Relaxed structures: ScRhGa5

One point defect at a time was put into ScRhGa5: Ga vacancy (12-fold site); Rh vacancy. The perfect cell has 28 atoms. Its lattice was held, and the atoms relaxed.

ScRhGa5 (P4/mmm), relaxed in PBEsol:
{"group": "P4/mmm", "cell": {"a": 4.183, "c": 6.616}, "sites": [["Ga", "1c", 0.5, 0.5, 0], ["Ga", "4i", 0, 0.5, 0.2929], ["Rh", "1b", 0, 0, 0.5], ["Sc", "1a", 0, 0, 0]]}

A neutral Ga vacancy (12-fold site) in ScRhGa5 (P4/mmm), 28-atom cell, relaxed in r2SCAN:
{"group": "I4/mmm", "cell": {"a": 8.414, "c": 13.278}, "sites": [["Ga", "2a", 0, 0, 0], ["Ga", "4c", 0, 0.5, 0], ["Ga", "16n", 0, 0.2412, 0.3561], ["Ga", "16n", 0, 0.2533, 0.1487], ["Rh", "8f", 0.25, 0.25, 0.25], ["Sc", "8h", 0.2444, 0.2444, 0]]}

A neutral Ga vacancy (12-fold site) in ScRhGa5 (P4/mmm), 28-atom cell, relaxed in PBEsol:
{"group": "I4/mmm", "cell": {"a": 8.366, "c": 13.233}, "sites": [["Ga", "2a", 0, 0, 0], ["Ga", "4c", 0, 0.5, 0], ["Ga", "16n", 0, 0.2407, 0.3572], ["Ga", "16n", 0, 0.2531, 0.1482], ["Rh", "8f", 0.25, 0.25, 0.25], ["Sc", "8h", 0.2442, 0.2442, 0]]}

A neutral Rh vacancy in ScRhGa5 (P4/mmm), 28-atom cell, relaxed in r2SCAN:
{"group": "I4/mmm", "cell": {"a": 8.414, "c": 13.278}, "sites": [["Ga", "8f", 0.25, 0.25, 0.25], ["Ga", "16n", 0, 0.2375, 0.0982], ["Ga", "16n", 0, 0.251, 0.3959], ["Rh", "2b", 0, 0, 0.5], ["Rh", "4c", 0, 0.5, 0], ["Sc", "4d", 0, 0.5, 0.25], ["Sc", "4e", 0, 0, 0.2492]]}

A neutral Rh vacancy in ScRhGa5 (P4/mmm), 28-atom cell, relaxed in PBEsol:
{"group": "I4/mmm", "cell": {"a": 8.366, "c": 13.233}, "sites": [["Ga", "8f", 0.25, 0.25, 0.25], ["Ga", "16n", 0, 0.2373, 0.0986], ["Ga", "16n", 0, 0.2512, 0.3954], ["Rh", "2b", 0, 0, 0.5], ["Rh", "4c", 0, 0.5, 0], ["Sc", "4d", 0, 0.5, 0.25], ["Sc", "4e", 0, 0, 0.2495]]}
